Relaxed structures: Ga4S4SeTe

Hydrostatic pressure was applied to Ga4S4SeTe. The atoms and the lattice relaxed at each pressure.

Ga4S4SeTe (C2/m), at 3 GPa, relaxed in PBEsol (GPAW):
{"group": "C2/m", "cell": {"a": 9.997, "b": 4.215, "c": 10.008, "beta": 119.7}, "sites": [["Ga", "4i", 0.1732, 0, 0.8279], ["Ga", "4i", 0.1764, 0.5, 0.3109], ["S", "4i", 0.102, 0.5, 0.8993], ["S", "4i", 0.1035, 0, 0.3969], ["Se", "2a", 0, 0, 0], ["Te", "2d", 0, 0.5, 0.5]]}

Ga4S4SeTe (C2/m), at 6 GPa, relaxed in PBEsol (GPAW):
{"group": "C2/m", "cell": {"a": 9.866, "b": 4.191, "c": 9.874, "beta": 119.77}, "sites": [["Ga", "4i", 0.1743, 0, 0.8282], ["Ga", "4i", 0.1784, 0.5, 0.3129], ["S", "4i", 0.1015, 0.5, 0.8988], ["S", "4i", 0.1046, 0, 0.3962], ["Se", "2a", 0, 0, 0], ["Te", "2d", 0, 0.5, 0.5]]}

Ga4S4SeTe (C2/m), at 12 GPa, relaxed in PBEsol (GPAW):
{"group": "C2/m", "cell": {"a": 9.665, "b": 4.149, "c": 9.661, "beta": 119.88}, "sites": [["Ga", "4i", 0.1746, 0, 0.8276], ["Ga", "4i", 0.1798, 0.5, 0.314], ["S", "4i", 0.1015, 0.5, 0.8981], ["S", "4i", 0.1061, 0, 0.3955], ["Se", "2a", 0, 0, 0], ["Te", "2d", 0, 0.5, 0.5]]}

Ga4S4SeTe (C2/m), at 12 GPa, relaxed in r2SCAN (VASP):
{"group": "C2/m", "cell": {"a": 9.72, "b": 4.172, "c": 9.732, "beta": 119.76}, "sites": [["Ga", "4i", 0.175, 0.5, 0.3095], ["Ga", "4i", 0.176, 0, 0.8287], ["S", "4i", 0.1058, 0, 0.3943], ["S", "4i", 0.1061, 0.5, 0.8951], ["Se", "2a", 0, 0, 0], ["Te", "2d", 0, 0.5, 0.5]]}
